Computed properties of AsPTe3 (Cm)

This crystal was derived from As2Te3 (C2/m) by replacing 50% of the As by P in an ordered pattern.

How was it computed?
Our DFT code relaxed the cell in r2SCAN+D3(BJ), with our DFT code's soft PAW datasets, plane waves to 500 eV, Gaussian smearing of 0.02 eV. A copy was also relaxed with the hybrid HSE06+D3(BJ) (our DFT code).

Computing times, on virtual CPUs of a shared AMD EPYC server
Method | k-points | One run
r2SCAN+D3(BJ) (our DFT code) | 7×7×3 | 2.3 min on 1 CPU
r2SCAN+D3(BJ) (VASP) | 7×7×3 | not given
mBEEF (VASP) | 7×7×3 | not given
CAM-B3LYP (VASP) | 4×4×2 | not given
HSE06+D3(BJ) (our DFT code) | 4×4×2 | 77 s on 2 CPUs
One run is the wall time to compute the 10-atom cell from scratch, at fixed geometry with those k-points, plus any analysis of its bands, orbitals and charges, which differs between methods. Semilocal runs correct the energies, forces and stresses of HSE06+D3(BJ) (our DFT code) for a coarse k-mesh, and a single run's time leaves them out.

Spin-orbit coupling is left out of the properties listed below, though the crystal holds Te. The formation energy's elemental references include orthorhombic P. HSE06+D3(BJ) (our DFT code): In tests on layered crystals, this functional made a layer's own lattice about 1% too small, and put the layers about 3% too close. The HSE06+D3(BJ) k-mesh is coarse, which can put its gap about 0.1 eV off.

Where are the atoms?
{"space_group": "Cm (No. 8)", "abc_angstrom": [14.511, 3.939, 9.911], "angles": [90, 93.93, 90], "sites": [["P", "2a", 0.8839, 0, 0.5711], ["As", "2a", 0.1173, 0, 0.4332], ["P", "2a", 0.7054, 0, 0.1463], ["As", "2a", 0.2915, 0, 0.8635], ["Te", "2a", 0.8678, 0, 0.037], ["Te", "2a", 0.1282, 0, 0.9784], ["Te", "2a", 0.7256, 0, 0.6592], ["Te", "2a", 0.2778, 0, 0.3247], ["Te", "2a", 0.5373, 0, 0.2787], ["Te", "2a", 0.4652, 0, 0.708]]}

What does the calculation predict?
Band gap (eV): r2SCAN+D3(BJ) gives 0.28, HSE06+D3(BJ) gives 0.43
Formation energy (eV/atom): r2SCAN+D3(BJ) gives 0.076, HSE06+D3(BJ) gives 0.070
Volume per atom (Å³): r2SCAN+D3(BJ) gives 28.26, HSE06+D3(BJ) gives 25.64

CAM-B3LYP typically makes a semiconductor's gap 2.5 eV too wide. The hybrid CAM-B3LYP in the program VASP disagrees on the band gap, giving 2.88 eV. mBJ in the program VASP has no result, as it failed a test of convergence.

What is known of its stability?
At 0 K, r2SCAN+D3(BJ) finds no imaginary vibration at the zone centre. In r2SCAN+D3(BJ) it is unstable against its elements.